Computed properties of TiTaS3Se (P3m1)

TiTaS3Se was built from HfTaS3Se (P3m1; itself made from HfS2 by substitution) by replacing Hf by Ti.

The geometry is from r2SCAN+rVV10 (our DFT code, 500 eV cutoff) under symmetry constraints. Single-point runs followed with the hybrid HSE06 (our DFT code) and RPA@r2SCAN (VASP). Values from rVV10 (our DFT code) follow a separate relaxation.

Computing times, on virtual CPUs of a shared AMD EPYC server
Method | k-points | One run
r2SCAN+rVV10 (our DFT code) | 13×13×3 | 40 s on 1 CPU
rVV10 (our DFT code) | 13×13×3 | 32 s on 1 CPU
r2SCAN (our DFT code) | 13×13×3 | 50 s on 1 CPU
r2SCAN-L (VASP) | 13×13×3 | not given
HSE06 (our DFT code) | 11×11×3 | 2.2 min on 4 CPUs
RPA@r2SCAN (VASP) | n/a | not given
PBEsol+DMFT (w2dynamics) | 14×14×4 | not given
One run is the wall time to compute the 6-atom cell from scratch, at fixed geometry with those k-points, plus any analysis of its bands, orbitals and charges, which differs between methods. The RPA's time for a cell covers about twenty starts of its program, on the primitive cell and several k-meshes, which count as one run. DMFT's k-points and times are for primitive cells, which can have fewer atoms, and one run covers its bands and all the iterations of its loop.

The formation energy's elemental references include the S8 molecule. The RPA's numerical error is about 5 meV per atom in a crystal with a clear gap and 15 in one without, or at times three times that, so it doesn't resolve smaller differences. HSE06 tends to make a metal's bands too wide and its moments too large, so a GGA is often nearer to measurement. The density of states is a broadened average over interpolated bands, and can be 20% or more from the value at the Fermi level itself.

Trigonal, P3m1 (No. 156), with a = 3.416 Å, c = 11.894 Å
S 1c (2/3, 1/3, 0.3745), 1b (1/3, 2/3, 0.1297), 1c (2/3, 1/3, 0.8781)
Se 1b (1/3, 2/3, 0.6246)
Ti 1a (0, 0, 0.4892)
Ta 1a (0, 0, 0.0039)

At 0 K, r2SCAN+rVV10 finds no imaginary vibration at the zone centre.

Formation energy (eV/atom): r2SCAN+rVV10 gives −1.354, rVV10 gives −1.200, RPA@r2SCAN gives −1.276
Volume per atom (Å³): r2SCAN+rVV10 gives 20.03, rVV10 gives 20.48
Bulk modulus (GPa): rVV10 gives 44
Density of states at E_F (states/eV per atom): r2SCAN+rVV10 gives 0.40, HSE06 gives 0.31, rVV10 gives 0.45
Shear modulus (GPa): rVV10 gives 27
Highest phonon at Γ (cm⁻¹): r2SCAN+rVV10 gives 385, rVV10 gives 360

It has no band gap in r2SCAN+rVV10, and the states at the Fermi level are mainly Ta d, Ti d and S p. It has none in HSE06 either. LDA in the program VASP disagrees on the volume per atom, giving 18.35 Å³. Dynamical mean-field theory (PBEsol+DMFT in w2dynamics; U = 3.7 eV and J = 0.57 eV on Ti d; a static U of 3 eV on S p and 3 eV on Se p) describes the paramagnet at 600 K. Such results depend on U and J, and some true Mott insulators stay metals. The paramagnet is a Fermi liquid. It has a mass enhancement of 1.0 and no large unscreened d moment.